Relaxed structures: Ga3AlP3Sb

In Ga3AlP3Sb, one Al atom in 6 (next to 3 P and 1 Sb) was replaced by Ni or Zn. All runs used one cell of 48 atoms, in which the atoms and the lattice relaxed.

Ga3AlP3Sb (P3m1), relaxed in HISS:
{"group": "P3m1", "cell": {"a": 3.947, "c": 26.104}, "sites": [["Al", "1a", 0, 0, 0.6112], ["Al", "1c", "2/3", "1/3", 0.4917], ["Ga", "1a", 0, 0, 0.1328], ["Ga", "1a", 0, 0, 0.3722], ["Ga", "1a", 0, 0, 0.8724], ["Ga", "1c", "2/3", "1/3", 0.0142], ["Ga", "1c", "2/3", "1/3", 0.2525], ["Ga", "1c", "2/3", "1/3", 0.7542], ["P", "1a", 0, 0, 0.2237], ["P", "1a", 0, 0, 0.463], ["P", "1c", "2/3", "1/3", 0.1042], ["P", "1c", "2/3", "1/3", 0.3433], ["P", "1c", "2/3", "1/3", 0.5828], ["P", "1c", "2/3", "1/3", 0.8441], ["Sb", "1a", 0, 0, 0.7127], ["Sb", "1a", 0, 0, 0.9732]]}

Ni substituting for Al (next to 3 P and 1 Sb) in Ga3AlP3Sb (P3m1), 1 in 6, spin-polarized, relaxed in r2SCAN:
{"group": "P31m", "cell": {"a": 6.824, "c": 26.251}, "sites": [["Al", "2b", "1/3", "2/3", 0.6062], ["Al", "3c", 0, 0.3325, 0.494], ["Ga", "1a", 0, 0, 0.1345], ["Ga", "1a", 0, 0, 0.3739], ["Ga", "1a", 0, 0, 0.8725], ["Ga", "2b", "1/3", "2/3", 0.1346], ["Ga", "2b", "1/3", "2/3", 0.3741], ["Ga", "2b", "1/3", "2/3", 0.8709], ["Ga", "3c", 0, 0.324, 0.7532], ["Ga", "3c", 0, 0.3335, 0.2543], ["Ga", "3c", 0, 0.3343, 0.0159], ["Ni", "1a", 0, 0, 0.6048], ["P", "1a", 0, 0, 0.2245], ["P", "1a", 0, 0, 0.4637], ["P", "2b", "1/3", "2/3", 0.2246], ["P", "2b", "1/3", "2/3", 0.4643], ["P", "3c", 0, 0.3244, 0.5844], ["P", "3c", 0, 0.3314, 0.8429], ["P", "3c", 0, 0.3335, 0.3443], ["P", "3c", 0, 0.3336, 0.105], ["Sb", "1a", 0, 0, 0.7019], ["Sb", "1a", 0, 0, 0.9731], ["Sb", "2b", "1/3", "2/3", 0.7099], ["Sb", "2b", "1/3", "2/3", 0.9722]]}

Ni substituting for Al (next to 3 P and 1 Sb) in Ga3AlP3Sb (P3m1), 1 in 6, spin-polarized, relaxed in PBEsol (doubtful):
{"group": "P31m", "cell": {"a": 6.788, "c": 26.2}, "sites": [["Al", "2b", "1/3", "2/3", 0.6046], ["Al", "3c", 0, 0.3314, 0.4942], ["Ga", "1a", 0, 0, 0.1348], ["Ga", "1a", 0, 0, 0.3738], ["Ga", "1a", 0, 0, 0.8728], ["Ga", "2b", "1/3", "2/3", 0.1349], ["Ga", "2b", "1/3", "2/3", 0.3744], ["Ga", "2b", "1/3", "2/3", 0.871], ["Ga", "3c", 0, 0.321, 0.7533], ["Ga", "3c", 0, 0.3337, 0.2545], ["Ga", "3c", 0, 0.3346, 0.0163], ["Ni", "1a", 0, 0, 0.6052], ["P", "1a", 0, 0, 0.2249], ["P", "1a", 0, 0, 0.4633], ["P", "2b", "1/3", "2/3", 0.2248], ["P", "2b", "1/3", "2/3", 0.4646], ["P", "3c", 0, 0.3157, 0.5847], ["P", "3c", 0, 0.3312, 0.843], ["P", "3c", 0, 0.3336, 0.1054], ["P", "3c", 0, 0.3337, 0.3445], ["Sb", "1a", 0, 0, 0.6983], ["Sb", "1a", 0, 0, 0.9732], ["Sb", "2b", "1/3", "2/3", 0.7088], ["Sb", "2b", "1/3", "2/3", 0.972]]}

Ni substituting for Al (next to 3 P and 1 Sb) in Ga3AlP3Sb (P3m1), 1 in 6, spin-polarized, relaxed in r2SCAN+rVV10:
{"group": "P31m", "cell": {"a": 6.801, "c": 26.181}, "sites": [["Al", "2b", "1/3", "2/3", 0.6063], ["Al", "3c", 0, 0.3324, 0.4941], ["Ga", "1a", 0, 0, 0.1344], ["Ga", "1a", 0, 0, 0.3739], ["Ga", "1a", 0, 0, 0.8725], ["Ga", "2b", "1/3", "2/3", 0.1346], ["Ga", "2b", "1/3", "2/3", 0.3741], ["Ga", "2b", "1/3", "2/3", 0.8709], ["Ga", "3c", 0, 0.3236, 0.7533], ["Ga", "3c", 0, 0.3335, 0.2542], ["Ga", "3c", 0, 0.3344, 0.0159], ["Ni", "1a", 0, 0, 0.6048], ["P", "1a", 0, 0, 0.2245], ["P", "1a", 0, 0, 0.4636], ["P", "2b", "1/3", "2/3", 0.2245], ["P", "2b", "1/3", "2/3", 0.4643], ["P", "3c", 0, 0.3239, 0.5846], ["P", "3c", 0, 0.3313, 0.843], ["P", "3c", 0, 0.3335, 0.3442], ["P", "3c", 0, 0.3336, 0.1049], ["Sb", "1a", 0, 0, 0.7016], ["Sb", "1a", 0, 0, 0.973], ["Sb", "2b", "1/3", "2/3", 0.7099], ["Sb", "2b", "1/3", "2/3", 0.972]]}

Zn substituting for Al (next to 3 P and 1 Sb) in Ga3AlP3Sb (P3m1), 1 in 6, spin-polarized, relaxed in r2SCAN:
{"group": "P31m", "cell": {"a": 6.834, "c": 26.367}, "sites": [["Al", "2b", "1/3", "2/3", 0.6061], ["Al", "3c", 0, 0.3346, 0.4921], ["Ga", "1a", 0, 0, 0.1345], ["Ga", "1a", 0, 0, 0.3733], ["Ga", "1a", 0, 0, 0.8726], ["Ga", "2b", "1/3", "2/3", 0.1346], ["Ga", "2b", "1/3", "2/3", 0.3727], ["Ga", "2b", "1/3", "2/3", 0.8727], ["Ga", "3c", 0, 0.3296, 0.755], ["Ga", "3c", 0, 0.3332, 0.2537], ["Ga", "3c", 0, 0.3332, 0.0164], ["P", "1a", 0, 0, 0.2241], ["P", "1a", 0, 0, 0.4631], ["P", "2b", "1/3", "2/3", 0.2242], ["P", "2b", "1/3", "2/3", 0.4623], ["P", "3c", 0, 0.333, 0.3433], ["P", "3c", 0, 0.3333, 0.1052], ["P", "3c", 0, 0.3337, 0.8444], ["P", "3c", 0, 0.335, 0.582], ["Sb", "1a", 0, 0, 0.7087], ["Sb", "1a", 0, 0, 0.9733], ["Sb", "2b", "1/3", "2/3", 0.7104], ["Sb", "2b", "1/3", "2/3", 0.9734], ["Zn", "1a", 0, 0, 0.6057]]}

Zn substituting for Al (next to 3 P and 1 Sb) in Ga3AlP3Sb (P3m1), 1 in 6, spin-polarized, relaxed in PBEsol:
{"group": "P31m", "cell": {"a": 6.812, "c": 26.279}, "sites": [["Al", "2b", "1/3", "2/3", 0.606], ["Al", "3c", 0, 0.3344, 0.4921], ["Ga", "1a", 0, 0, 0.1346], ["Ga", "1a", 0, 0, 0.3732], ["Ga", "1a", 0, 0, 0.8724], ["Ga", "2b", "1/3", "2/3", 0.1346], ["Ga", "2b", "1/3", "2/3", 0.3727], ["Ga", "2b", "1/3", "2/3", 0.8725], ["Ga", "3c", 0, 0.329, 0.7549], ["Ga", "3c", 0, 0.3332, 0.2537], ["Ga", "3c", 0, 0.3333, 0.0165], ["P", "1a", 0, 0, 0.2243], ["P", "1a", 0, 0, 0.4631], ["P", "2b", "1/3", "2/3", 0.2244], ["P", "2b", "1/3", "2/3", 0.4624], ["P", "3c", 0, 0.333, 0.3435], ["P", "3c", 0, 0.3331, 0.5822], ["P", "3c", 0, 0.3334, 0.1054], ["P", "3c", 0, 0.3336, 0.8443], ["Sb", "1a", 0, 0, 0.7079], ["Sb", "1a", 0, 0, 0.9731], ["Sb", "2b", "1/3", "2/3", 0.7101], ["Sb", "2b", "1/3", "2/3", 0.9731], ["Zn", "1a", 0, 0, 0.6057]]}

Zn substituting for Al (next to 3 P and 1 Sb) in Ga3AlP3Sb (P3m1), 1 in 6, spin-polarized, relaxed in r2SCAN+rVV10:
{"group": "P31m", "cell": {"a": 6.811, "c": 26.293}, "sites": [["Al", "2b", "1/3", "2/3", 0.6063], ["Al", "3c", 0, 0.3345, 0.4921], ["Ga", "1a", 0, 0, 0.1344], ["Ga", "1a", 0, 0, 0.3732], ["Ga", "1a", 0, 0, 0.8726], ["Ga", "2b", "1/3", "2/3", 0.1345], ["Ga", "2b", "1/3", "2/3", 0.3726], ["Ga", "2b", "1/3", "2/3", 0.8727], ["Ga", "3c", 0, 0.3294, 0.7551], ["Ga", "3c", 0, 0.3332, 0.2536], ["Ga", "3c", 0, 0.3333, 0.0164], ["P", "1a", 0, 0, 0.2241], ["P", "1a", 0, 0, 0.463], ["P", "2b", "1/3", "2/3", 0.2241], ["P", "2b", "1/3", "2/3", 0.4623], ["P", "3c", 0, 0.333, 0.3432], ["P", "3c", 0, 0.3333, 0.1051], ["P", "3c", 0, 0.3336, 0.8445], ["P", "3c", 0, 0.3346, 0.5821], ["Sb", "1a", 0, 0, 0.7086], ["Sb", "1a", 0, 0, 0.9731], ["Sb", "2b", "1/3", "2/3", 0.7104], ["Sb", "2b", "1/3", "2/3", 0.9732], ["Zn", "1a", 0, 0, 0.6059]]}
